Relaxed structures from a DFT study of interstitial H in BN (F-43m); neutral

They can include metastable forms, forms that only their symmetry keeps from distorting, and reference structures, such as a clean host or a free molecule. Many lattices were held, and may come from another functional.

A supercell with the defect (32 B, 1 H and 32 N atoms, net moment 1 μB), relaxed in r2SCAN:
65
Lattice="0 7.2267 0 -7.2267 0 0 0 0 7.2267" pbc="T T T"
B -3.593 0.011 0.011
B -5.409 1.827 0.011
B -7.196 0.051 0.05
B -5.369 5.451 0.05
N -6.314 0.94 0.939
N -2.699 0.908 0.908
N -4.512 2.721 0.908
N -0.902 2.71 0.899
N -6.321 4.529 0.895
N -2.71 4.519 0.899
N -4.481 6.333 0.939
N -0.891 6.326 0.895
B -5.409 0.011 1.827
B -7.224 1.815 1.814
B -3.609 1.811 1.811
B -5.422 3.618 1.805
B -1.809 3.611 1.795
B -3.606 5.424 1.814
B -0.001 5.419 1.799
B -1.802 7.225 1.805
N -4.512 0.908 2.721
N -0.902 0.899 2.71
N -6.325 2.7 2.7
N -2.712 2.708 2.708
N -4.521 4.519 2.71
N -0.912 4.508 2.687
N -6.324 6.323 2.712
N -2.72 6.322 2.7
B -5.422 1.805 3.618
B -1.81 1.795 3.61
B -3.625 3.611 3.61
B -0.007 3.582 3.582
B -5.43 5.418 3.614
B -1.838 5.413 3.582
B -3.615 7.225 3.618
B -0.002 7.217 3.614
N -6.321 0.896 4.529
N -2.71 0.899 4.518
N -4.521 2.71 4.518
N -0.912 2.688 4.508
N -6.336 4.467 4.466
N -2.733 4.508 4.508
N -4.525 6.326 4.529
N -0.954 6.311 4.466
B -0.272 5.148 5.147
B -3.606 1.815 5.423
B -0.001 1.799 5.419
B -5.43 3.615 5.418
B -1.838 3.582 5.413
B -3.621 5.419 5.419
B -1.806 7.217 5.418
B -5.37 0.051 5.45
H -6.756 5.891 5.891
N -4.481 0.94 6.333
N -0.891 0.896 6.325
N -6.324 2.713 6.323
N -2.72 2.7 6.322
N -4.525 4.529 6.326
N -0.954 4.467 6.31
N -2.708 6.323 6.323
N -6.145 6.502 6.501
B -1.802 1.805 7.225
B -3.615 3.618 7.225
B -0.002 3.615 7.217
B -1.806 5.418 7.217

A supercell with the defect (108 B, 1 H and 108 N atoms, net moment 1 μB), relaxed in r2SCAN:
217
Lattice="0 10.84 0 -10.84 0 0 0 0 10.84" pbc="T T T"
B -7.201 0.017 0.016
B -3.61 -0.001 -0.001
B -9.017 1.832 0.016
B -5.41 1.814 0.004
B -1.802 1.804 0
B -7.22 3.623 0.004
B -3.611 3.613 0
B 0.001 3.615 0.002
B -9.034 5.423 -0.001
B -5.421 5.422 0
B -7.229 7.232 0
B -5.418 9.034 0.002
B -10.806 0.056 0.056
B -8.978 9.068 0.056
N -9.923 0.949 0.949
N -6.308 0.914 0.914
N -2.706 0.902 0.902
N -8.12 2.725 0.914
N -4.511 2.713 0.906
N -0.901 2.713 0.906
N -9.936 4.52 0.904
N -6.321 4.522 0.906
N -2.71 4.515 0.903
N -8.131 6.328 0.902
N -4.518 6.323 0.903
N -0.904 6.325 0.899
N -9.933 8.145 0.897
N -6.32 8.132 0.906
N -2.709 8.13 0.899
N -4.513 9.938 0.904
N -0.889 9.94 0.897
N -8.085 9.95 0.949
B -9.017 0.017 1.832
B -5.41 0.004 1.813
B -1.802 0.001 1.804
B -10.833 1.827 1.827
B -7.217 1.816 1.816
B -3.608 1.808 1.808
B -9.03 3.623 1.813
B -5.416 3.617 1.809
B -1.806 3.614 1.806
B -7.225 5.425 1.808
B -3.613 5.42 1.805
B -0.001 5.422 1.804
B -9.033 7.232 1.804
B -5.419 7.227 1.806
B -1.806 7.228 1.802
B -10.835 9.038 1.804
B -7.206 9.04 1.827
B -3.611 9.033 1.804
N -8.12 0.914 2.725
N -4.511 0.906 2.713
N -0.901 0.906 2.713
N -9.933 2.723 2.723
N -6.318 2.715 2.715
N -2.708 2.71 2.71
N -8.128 4.522 2.713
N -4.516 4.518 2.71
N -0.904 4.517 2.708
N -9.937 6.326 2.707
N -6.323 6.325 2.71
N -2.711 6.323 2.705
N -8.127 8.132 2.713
N -4.517 8.13 2.708
N -0.902 8.131 2.706
N -9.932 9.942 2.714
N -6.311 9.94 2.723
N -2.707 9.937 2.707
B -7.22 0.004 3.623
B -3.611 0 3.613
B 0.001 0.002 3.615
B -9.03 1.814 3.623
B -5.416 1.809 3.617
B -1.806 1.806 3.614
B -10.839 3.616 3.616
B -7.224 3.617 3.617
B -3.613 3.613 3.613
B -9.033 5.422 3.613
B -5.42 5.421 3.613
B -1.808 5.418 3.608
B -7.227 7.227 3.614
B -3.616 7.225 3.608
B -0.001 7.226 3.609
B -9.031 9.035 3.615
B -5.417 9.035 3.616
B -1.807 9.032 3.609
N -9.936 0.904 4.52
N -6.321 0.906 4.522
N -2.71 0.903 4.516
N -8.128 2.713 4.522
N -4.516 2.71 4.518
N -0.904 2.708 4.517
N -9.937 4.513 4.514
N -6.323 4.518 4.518
N -2.712 4.514 4.514
N -8.13 6.323 4.516
N -4.52 6.322 4.514
N -0.907 6.317 4.507
N -9.938 8.128 4.514
N -6.325 8.13 4.517
N -2.716 8.127 4.507
N -8.129 9.938 4.52
N -4.52 9.936 4.514
N -0.905 9.936 4.514
B -9.034 -0.001 5.423
B -5.421 0 5.422
B -7.225 1.808 5.425
B -3.613 1.805 5.42
B -0.001 1.805 5.422
B -9.033 3.613 5.422
B -5.42 3.613 5.421
B -1.808 3.608 5.417
B -7.228 5.42 5.42
B -3.617 5.416 5.416
B -0.003 5.408 5.408
B -9.036 7.223 5.415
B -5.425 7.225 5.417
B -1.815 7.218 5.405
B -7.229 9.033 5.422
B -3.626 9.031 5.408
B -0.006 9.027 5.412
B -1.811 10.838 5.415
N -8.131 0.902 6.328
N -4.518 0.903 6.324
N -0.904 0.899 6.325
N -9.937 2.707 6.326
N -6.323 2.71 6.325
N -2.711 2.705 6.323
N -8.13 4.515 6.324
N -4.52 4.514 6.322
N -0.907 4.507 6.317
N -9.941 6.3 6.301
N -6.328 6.323 6.323
N -2.718 6.316 6.316
N -8.134 8.13 6.325
N -4.526 8.126 6.317
N -0.917 8.116 6.298
N -9.941 9.932 6.324
N -6.327 9.937 6.326
N -2.733 9.932 6.301
B -7.229 0.001 7.232
B -9.033 1.804 7.232
B -5.419 1.806 7.227
B -1.806 1.802 7.227
B -7.227 3.614 7.227
B -3.616 3.608 7.225
B -0.001 3.609 7.226
B -9.036 5.415 7.222
B -5.425 5.418 7.225
B -1.815 5.405 7.218
B -7.231 7.228 7.227
B -3.628 7.218 7.218
B -0.011 7.187 7.187
B -9.045 9.03 7.227
B -5.425 9.032 7.226
B -1.846 9.023 7.187
B -3.618 10.838 7.222
B -0.003 10.829 7.227
N -9.933 0.896 8.145
N -6.321 0.906 8.132
N -2.709 0.899 8.13
N -8.127 2.713 8.132
N -4.517 2.708 8.13
N -0.902 2.706 8.132
N -9.938 4.514 8.129
N -6.325 4.517 8.13
N -2.716 4.507 8.127
N -8.134 6.324 8.13
N -4.526 6.317 8.127
N -0.917 6.298 8.116
N -9.954 8.075 8.075
N -6.328 8.131 8.132
N -2.736 8.116 8.116
N -8.137 9.94 8.145
N -4.52 9.936 8.129
N -0.959 9.92 8.075
B -0.268 8.766 8.765
B -5.418 0.002 9.034
B -10.835 1.804 9.038
B -7.206 1.827 9.04
B -3.611 1.805 9.033
B -9.031 3.615 9.034
B -5.417 3.616 9.034
B -1.807 3.609 9.032
B -7.229 5.422 9.033
B -3.625 5.408 9.031
B -0.006 5.413 9.027
B -9.045 7.227 9.03
B -5.425 7.226 9.032
B -1.846 7.188 9.023
B -7.229 9.038 9.038
B -3.621 9.027 9.027
B -1.806 10.829 9.03
B -8.978 0.056 9.068
H -10.366 9.508 9.507
N -4.513 0.904 9.938
N -0.889 0.896 9.94
N -9.932 2.714 9.942
N -6.311 2.723 9.94
N -2.707 2.707 9.937
N -8.129 4.52 9.938
N -4.52 4.513 9.936
N -0.905 4.514 9.936
N -9.941 6.324 9.932
N -6.327 6.326 9.937
N -2.733 6.301 9.932
N -8.137 8.145 9.94
N -4.52 8.129 9.936
N -0.958 8.075 9.92
N -6.32 9.942 9.942
N -2.709 9.932 9.932
N -8.085 0.949 9.95
N -9.751 10.122 10.123
B -1.811 5.415 10.837
B -3.618 7.223 10.837
B -0.003 7.227 10.828
B -1.806 9.031 10.828

A supercell with the defect (32 B, 1 H and 32 N atoms, net moment 1 μB), relaxed in HSE06 with r2SCAN's correction to the forces for the k-mesh:
65
Lattice="0 7.1949 0 -7.1949 0 0 0 0 7.1949" pbc="T T T"
B -3.577 0.012 0.01
B -5.384 1.82 0.01
B -7.165 0.052 0.05
B -5.344 5.426 0.05
N -6.286 0.934 0.936
N -2.688 0.904 0.905
N -4.493 2.709 0.905
N -0.898 2.698 0.897
N -6.293 4.509 0.893
N -2.698 4.498 0.897
N -4.462 6.305 0.936
N -0.888 6.298 0.893
B -5.384 0.012 1.818
B -1.793 0 1.797
B -7.191 1.808 1.806
B -3.592 1.804 1.802
B -5.397 3.603 1.797
B -1.8 3.596 1.787
B -3.589 5.4 1.806
B 0 5.397 1.791
N -4.493 0.904 2.71
N -0.898 0.895 2.7
N -6.298 2.688 2.69
N -2.7 2.696 2.698
N -4.502 4.498 2.7
N -0.908 4.489 2.677
N -6.296 6.295 2.702
N -2.708 6.294 2.69
B -3.597 0 3.601
B -5.397 1.799 3.601
B -1.8 1.789 3.594
B -3.608 3.596 3.594
B -0.006 3.569 3.567
B -5.404 5.396 3.598
B -1.828 5.39 3.567
B 0 7.188 3.598
N -6.307 4.447 4.449
N -0.949 6.285 4.449
N -6.293 0.891 4.51
N -2.698 0.895 4.5
N -4.502 2.698 4.5
N -0.908 2.676 4.49
N -2.721 4.489 4.49
N -4.505 6.298 4.51
B -0.279 5.118 5.116
B -5.344 0.052 5.424
B -3.588 1.808 5.398
B 0 1.793 5.395
B -5.404 3.6 5.394
B -1.828 3.569 5.388
B -3.604 5.397 5.395
B -1.796 7.188 5.394
H -6.724 5.866 5.866
N -4.462 0.934 6.307
N -0.888 0.892 6.3
N -6.296 2.7 6.297
N -2.708 2.688 6.296
N -0.949 4.447 6.286
N -4.505 4.509 6.3
N -2.696 6.295 6.297
N -6.122 6.469 6.471
B -1.793 1.799 7.193
B -3.597 3.603 7.193
B 0 3.6 7.186
B -1.796 5.396 7.186

A supercell with the defect (32 B, 1 H and 32 N atoms, net moment 1 μB), relaxed in PBEsol with r2SCAN's correction to the forces for the k-mesh:
65
Lattice="0 7.2134 0 -7.2134 0 0 0 0 7.2134" pbc="T T T"
B -3.586 0.012 0.01
B -7.186 0.052 0.049
B -5.398 1.824 0.01
B -5.359 5.438 0.049
N -6.302 0.935 0.937
N -2.695 0.906 0.908
N -4.504 2.715 0.908
N -0.9 2.705 0.899
N -6.309 4.52 0.897
N -2.705 4.51 0.899
N -4.475 6.321 0.937
N -0.891 6.315 0.897
B -5.398 0.012 1.821
B -1.798 0.001 1.802
B -7.21 1.812 1.81
B -3.601 1.809 1.807
B -5.41 3.613 1.802
B -1.804 3.606 1.791
B -7.213 5.411 1.796
B -3.598 5.414 1.81
N -4.504 0.906 2.717
N -0.9 0.897 2.707
N -6.313 2.695 2.697
N -2.707 2.704 2.705
N -4.513 4.51 2.707
N -0.91 4.501 2.684
N -6.312 6.311 2.71
N -2.715 6.31 2.697
B -3.606 0.001 3.61
B -5.41 1.805 3.61
B -1.804 1.793 3.604
B -3.617 3.606 3.604
B -0.008 3.58 3.578
B -5.415 5.411 3.608
B -1.83 5.402 3.578
B -7.212 7.208 3.608
N -6.309 0.895 4.522
N -2.705 0.898 4.512
N -4.513 2.705 4.512
N -0.909 2.681 4.503
N -6.319 4.462 4.464
N -2.729 4.501 4.503
N -4.516 6.315 4.522
N -0.949 6.305 4.464
B -0.295 5.116 5.114
B -5.359 0.051 5.435
B -7.212 1.798 5.409
B -3.598 1.813 5.412
B -5.415 3.61 5.409
B -1.83 3.581 5.4
B -3.612 5.411 5.409
B -1.8 7.209 5.409
H -6.75 5.873 5.874
N -4.475 0.935 6.323
N -0.891 0.895 6.317
N -6.312 2.708 6.313
N -2.715 2.695 6.312
N -4.516 4.52 6.317
N -0.948 4.462 6.307
N -2.703 6.311 6.313
N -6.144 6.48 6.481
B -1.798 1.805 7.212
B -7.212 3.61 7.206
B -3.606 3.613 7.212
B -1.8 5.412 7.206
